Computed properties of B5PBi2Sb2 (I-4m2)

This crystal was modelled from Ga5PAs2Sb2 (I-4m2; itself made from GaSb by substitution) by replacing Ga by B, then replacing As by Bi.

Structure relaxed by r2SCAN in the program VASP. Relaxed separately: the machine-learned potential PET-OMAD-S and SCAN+rVV10 (VASP).

Computing times, on virtual CPUs of a shared Intel Xeon server
Method | k-points | One run
r2SCAN (VASP) | 9×9×9 | 4.1 min on 2 CPUs
SCAN (VASP) | 9×9×9 | 9.2 min on 1 CPU
SCAN+rVV10 (VASP) | 9×9×9 | 2.9 min on 4 CPUs
HSE06 (VASP) | 10×10×10 | 3.6 h on 16 CPUs
PET-OMAD-S | n/a | under 1 s on 1 CPU
One run is the wall time to compute the 10-atom cell from scratch, at fixed geometry with those k-points, plus any analysis of its bands, orbitals and charges, which differs between methods. HSE06 (VASP) takes its exact exchange from every second k-point along each axis.

The formation energy's elemental references include orthorhombic P. SCAN+rVV10 is the meta-GGA SCAN with nonlocal correlation for dispersion forces. The density of states is a broadened average over interpolated bands, and can be 20% or more from the value at the Fermi level itself.

The crystal is tetragonal (I-4m2). Its primitive cell in extended XYZ format, in Å:
10
Lattice="0 -3.6716 0 -3.6716 0 0 1.8358 -1.8358 -13.0908" pbc="T T T"
P 0 -1.836 -6.545
B 0 -3.672 -5.5
B -1.836 -1.836 -7.591
B 0 -3.672 -10.239
B 0 0 0
B -1.836 -1.836 -2.852
Bi 0 -1.836 -11.675
Bi 0 -1.836 -1.416
Sb -1.836 -3.672 -8.936
Sb -1.836 -3.672 -4.155

Method | Formation energy (eV/atom) | Volume per atom (Å³) | Bulk modulus (GPa) | Density of states at E_F (states/eV per atom)
r2SCAN | 0.464 | 17.65 | n/a | 0.03
PET-OMAD-S | 0.482 | 17.25 | 98 | n/a
SCAN+rVV10 | 0.508 | 17.49 | n/a | 0.03

It has no band gap in r2SCAN. Local-orbital vdW-DF in the program SIESTA disagrees on the volume per atom, giving 18.94 Å³.

At 0 K, PET-OMAD-S finds no imaginary vibration in a supercell of 40 atoms. In r2SCAN it is unstable against its elements.